Crystal record: Sr2TiPt4Ga3 (P-4m2)

This crystal was built from Sr2ScPt4Ga3 (P-4m2) by replacing Sc by Ti.

Method
VASP relaxed the cell in PBEsol, with PBE PAW potentials (Ti_sv, Ga_d, Sr_sv, Pt), a 500 eV cutoff, Gaussian smearing of 0.1 eV. A copy was also relaxed with the machine-learned potential SevenNet-l3i5 and r2SCAN (VASP).

Computing times, on virtual CPUs of a shared Intel Xeon server
Method | k-points | One run
PBEsol (VASP) | 8×8×3 | 46 s on 12 CPUs
r2SCAN (VASP) | 8×8×3 | 61 s on 12 CPUs
mBEEF (VASP) | 8×8×3 | 7.4 min on 2 CPUs
SevenNet-l3i5 | n/a | under 1 s on 1 CPU
One run is the wall time to compute the 10-atom cell from scratch, at fixed geometry with those k-points, plus any analysis of its bands, orbitals and charges, which differs between methods.

The density of states is a broadened average over interpolated bands, and can be 20% or more from the value at the Fermi level itself.

Properties
Formation energy (eV/atom): PBEsol gives −0.818, SevenNet-l3i5 gives −0.865, r2SCAN gives −0.917
Volume per atom (Å³): PBEsol gives 19.24, SevenNet-l3i5 gives 20.29, r2SCAN gives 19.70
Bulk modulus (GPa): SevenNet-l3i5 gives 98
Density of states at E_F (states/eV per atom): PBEsol gives 0.67, r2SCAN gives 0.68

It has no band gap in PBEsol, and the states at the Fermi level are mainly Ti d and Pt d.

Stability
At 0 K, SevenNet-l3i5 finds no imaginary vibration in a supercell of 40 atoms.

Structure
data_Sr2TiPt4Ga3
_symmetry_space_group_name_H-M 'P-4m2'
_symmetry_Int_Tables_number 115
_cell_length_a 4.164
_cell_length_b 4.164
_cell_length_c 11.095
_cell_angle_alpha 90
_cell_angle_beta 90
_cell_angle_gamma 90
loop_
_atom_site_label
_atom_site_fract_x
_atom_site_fract_y
_atom_site_fract_z
Ti1 0 0 0
Ga1 0.5 0.5 0
Ga2 0.5 0 0.3691
Sr1 0 0.5 0.2556
Pt1 0.5 0.5 0.5
Pt2 0 0 0.5
Pt3 0.5 0 0.1379